Relaxed structures: Zr4IrGa

One point defect at a time was put into Zr4IrGa: Ga vacancy; Ir-on-Ga antisite. The perfect cell has 24 atoms. Its lattice was held, and the atoms relaxed.

Zr4IrGa (P4/mcc), relaxed in optPBE-vdW (VASP):
{"group": "P4/mcc", "cell": {"a": 6.641, "c": 5.612}, "sites": [["Ga", "2c", 0.5, 0.5, 0.25], ["Ir", "2a", 0, 0, 0.25], ["Zr", "8m", 0.156, 0.333, 0]]}

Zr4IrGa (P4/mcc), relaxed in r2SCAN+SOC (our DFT code):
{"group": "P4/mcc", "cell": {"a": 6.625, "c": 5.577}, "sites": [["Ga", "2c", 0.5, 0.5, 0.25], ["Ir", "2a", 0, 0, 0.25], ["Zr", "8m", 0.1561, 0.3317, 0]]}

A neutral Ga vacancy in Zr4IrGa (P4/mcc), 24-atom cell, relaxed in r2SCAN (our DFT code):
{"group": "I422", "cell": {"a": 9.362, "c": 11.182}, "sites": [["Ga", "2a", 0, 0, 0], ["Ga", "4e", 0, 0, 0.2454], ["Ir", "4c", 0, 0.5, 0], ["Ir", "4d", 0, 0.5, 0.25], ["Zr", "16k", 0.0859, 0.2549, 0.3744], ["Zr", "16k", 0.0906, 0.2574, 0.8748]]}

A neutral Ga vacancy in Zr4IrGa (P4/mcc), 24-atom cell, relaxed in PBEsol (our DFT code):
{"group": "I422", "cell": {"a": 9.279, "c": 11.031}, "sites": [["Ga", "2a", 0, 0, 0], ["Ga", "4e", 0, 0, 0.2458], ["Ir", "4c", 0, 0.5, 0], ["Ir", "4d", 0, 0.5, 0.25], ["Zr", "16k", 0.087, 0.2535, 0.3751], ["Zr", "16k", 0.0909, 0.2567, 0.8748]]}

A neutral Ga vacancy in Zr4IrGa (P4/mcc), 24-atom cell, relaxed in optPBE-vdW (VASP):
{"group": "I422", "cell": {"a": 9.392, "c": 11.225}, "sites": [["Ga", "2a", 0, 0, 0], ["Ga", "4e", 0, 0, 0.2477], ["Ir", "4c", 0, 0.5, 0], ["Ir", "4d", 0, 0.5, 0.25], ["Zr", "16k", 0.0873, 0.2537, 0.3754], ["Zr", "16k", 0.0907, 0.2565, 0.8747]]}

A neutral Ga vacancy in Zr4IrGa (P4/mcc), 24-atom cell, relaxed in r2SCAN+SOC (our DFT code):
{"group": "I422", "cell": {"a": 9.369, "c": 11.155}, "sites": [["Ga", "2a", 0, 0, 0], ["Ga", "4e", 0, 0, 0.2455], ["Ir", "4c", 0, 0.5, 0], ["Ir", "4d", 0, 0.5, 0.25], ["Zr", "16k", 0.0863, 0.2548, 0.3742], ["Zr", "16k", 0.0905, 0.257, 0.8748]]}

A neutral Ir-on-Ga antisite in Zr4IrGa (P4/mcc), 24-atom cell, relaxed in r2SCAN (our DFT code):
{"group": "I422", "cell": {"a": 9.362, "c": 11.182}, "sites": [["Ga", "2a", 0, 0, 0], ["Ga", "4e", 0, 0, 0.2508], ["Ir", "2b", 0, 0, 0.5], ["Ir", "4c", 0, 0.5, 0], ["Ir", "4d", 0, 0.5, 0.25], ["Zr", "16k", 0.0864, 0.2526, 0.3752], ["Zr", "16k", 0.0867, 0.257, 0.8742]]}

A neutral Ir-on-Ga antisite in Zr4IrGa (P4/mcc), 24-atom cell, relaxed in PBEsol (our DFT code):
{"group": "I422", "cell": {"a": 9.279, "c": 11.031}, "sites": [["Ga", "2a", 0, 0, 0], ["Ga", "4e", 0, 0, 0.2509], ["Ir", "2b", 0, 0, 0.5], ["Ir", "4c", 0, 0.5, 0], ["Ir", "4d", 0, 0.5, 0.25], ["Zr", "16k", 0.0876, 0.2562, 0.8742], ["Zr", "16k", 0.0879, 0.2521, 0.3753]]}

A neutral Ir-on-Ga antisite in Zr4IrGa (P4/mcc), 24-atom cell, relaxed in optPBE-vdW (VASP):
{"group": "I422", "cell": {"a": 9.392, "c": 11.225}, "sites": [["Ga", "2a", 0, 0, 0], ["Ga", "4e", 0, 0, 0.2505], ["Ir", "2b", 0, 0, 0.5], ["Ir", "4c", 0, 0.5, 0], ["Ir", "4d", 0, 0.5, 0.25], ["Zr", "16k", 0.0877, 0.2563, 0.8743], ["Zr", "16k", 0.0879, 0.2522, 0.3752]]}

A neutral Ir-on-Ga antisite in Zr4IrGa (P4/mcc), 24-atom cell, relaxed in r2SCAN+SOC (our DFT code):
{"group": "I422", "cell": {"a": 9.369, "c": 11.155}, "sites": [["Ga", "2a", 0, 0, 0], ["Ga", "4e", 0, 0, 0.251], ["Ir", "2b", 0, 0, 0.5], ["Ir", "4c", 0, 0.5, 0], ["Ir", "4d", 0, 0.5, 0.25], ["Zr", "16k", 0.0866, 0.2525, 0.3753], ["Zr", "16k", 0.0868, 0.2567, 0.8743]]}
